Computed properties of Sr2CdTeO6 (Fm-3m)

Sr2CdTeO6 was derived from Ba2CdTeO6 (Fm-3m) by replacing Ba by Sr.

Method
The geometry is from HSE06 (VASP, 520 eV cutoff) under symmetry constraints. Values from r2SCAN (VASP) and the machine-learned potential MACE-MPA-0 follow a separate relaxation.

Computing times, on virtual CPUs of a shared AMD EPYC server
Method | k-points | One run
HSE06 (VASP) | 3×3×3 | 5.5 min on 4 CPUs
r2SCAN (VASP) | 5×5×5 | 1.8 min on 1 CPU
r2SCAN+rVV10 (VASP) | 5×5×5 | 4.1 min on 1 CPU
mBEEF (VASP) | 5×5×5 | 1.8 min on 1 CPU
r2SCAN0 (VASP) | 3×3×3 | 5.4 min on 2 CPUs
MACE-MPA-0 | n/a | under 1 s on 1 CPU
One run is the wall time to compute the 10-atom cell from scratch, at fixed geometry with those k-points, plus any analysis of its bands, orbitals and charges, which differs between methods. Semilocal runs correct the energies, forces and stresses of HSE06 (VASP) for a coarse k-mesh, and a single run's time leaves them out.

A machine-learned potential finds that this structure, once disturbed, distorts and gains at least 61 meV per atom. Spin-orbit coupling is left out of the properties listed below, though the crystal holds Te. The HSE06 k-mesh is coarse, which can put its gap about 0.05 eV off.

Structure
The crystal is cubic (Fm-3m). Its primitive cell in POSCAR format:
Sr2CdTeO6
1.0
0 4.1128 4.1128
4.1128 0 4.1128
4.1128 4.1128 0
O Cd Te Sr
6 1 1 2
Direct
0.7311 0.2689 0.2689
0.2689 0.7311 0.7311
0.2689 0.7311 0.2689
0.7311 0.2689 0.7311
0.2689 0.2689 0.7311
0.7311 0.7311 0.2689
0 0 0
0.5 0.5 0.5
0.25 0.25 0.25
0.75 0.75 0.75

Stability
At 0 K, PBEsol in the program VASP finds it unstable, with imaginary vibration at the zone centre (down to 190i cm⁻¹).

Properties
Property | HSE06 | r2SCAN | MACE-MPA-0
Band gap (eV) | 3.31 | 2.21 | n/a
Formation energy (eV/atom) | −1.975 | −2.165 | −2.052
Volume per atom (Å³) | 13.91 | 13.94 | 14.50
Bulk modulus (GPa) | n/a | n/a | 108

In HSE06 the gap is direct; the valence edge is mainly O p; the conduction edge is mainly Te s, Cd s and O s. r2SCAN0 typically makes a semiconductor's gap 0.7 eV too wide. The hybrid r2SCAN0 in the program VASP disagrees on the band gap, giving 4.51 eV. PBEsol in the program VASP disagrees on the band gap, giving 1.35 eV.